Computed properties of Sn2Ge3C5Si2 (P1)

Sn2Ge3C5Si2 was modelled from SnGe4Si (Cm; itself made from Ge by substitution) by replacing 62.5% of the Ge by C in an ordered pattern.

r2SCAN: meta-GGA DFT (our DFT code), gave the structure
HSE06: hybrid DFT (our DFT code), at the r2SCAN geometry

Computing times, on virtual CPUs of a shared AMD EPYC server
Method | k-points | One run
r2SCAN (our DFT code) | 8×7×8 | 3.6 min on 4 CPUs
r2SCAN (VASP) | 8×7×8 | not given
r2SCAN (our DFT code, second run) | 8×7×8 | 2.2 min on 2 CPUs
HISS (our DFT code) | 4×4×5 | 1.9 min on 2 CPUs
HSE06 (our DFT code) | 8×7×8 | 2.3 min on 12 CPUs
One run is the wall time to compute the 12-atom cell from scratch, at fixed geometry with those k-points, plus any analysis of its bands, orbitals and charges, which differs between methods.

The formation energy's elemental references include diamond-cubic C. The k-mesh alone changes the proportions of a cell here by 39.5%, so axial ratios and single lattice constants are uncertain by about that much.

Method | Band gap (eV) | Formation energy (eV/atom) | Volume per atom (Å³)
r2SCAN | 0.32 | 0.610 | 14.59
HSE06 | 0.78 | n/a | n/a

In r2SCAN the gap is indirect. The hybrid HISS in our DFT code disagrees on the band gap, giving 1.12 eV. PBEsol in our DFT code disagrees on the band gap, giving 0.00 eV.

At 0 K, the machine-learned potential SevenNet-0 finds no imaginary vibration at the zone centre. In r2SCAN it is unstable against its elements.

data_Sn2Ge3C5Si2
_symmetry_space_group_name_H-M 'P1'
_symmetry_Int_Tables_number 1
_cell_length_a 5.915
_cell_length_b 5.961
_cell_length_c 6.04
_cell_angle_alpha 100.75
_cell_angle_beta 99.74
_cell_angle_gamma 118.71
loop_
_atom_site_label
_atom_site_fract_x
_atom_site_fract_y
_atom_site_fract_z
Si1 0.996 0.9814 0.9345
Si2 0.5733 0.5506 0.5107
Ge1 0.0295 0.6883 0.133
Ge2 0.5537 0.1828 0.6436
C1 0.1246 0.8552 0.5023
C2 0.6696 0.3429 0.9989
C3 0.3093 0.658 0.0232
C4 0.8315 0.1114 0.5262
Ge3 0.3944 0.3951 0.1019
C5 0.9058 0.9016 0.5941
Sn1 0.6843 0.0377 0.141
Sn2 0.1782 0.545 0.6407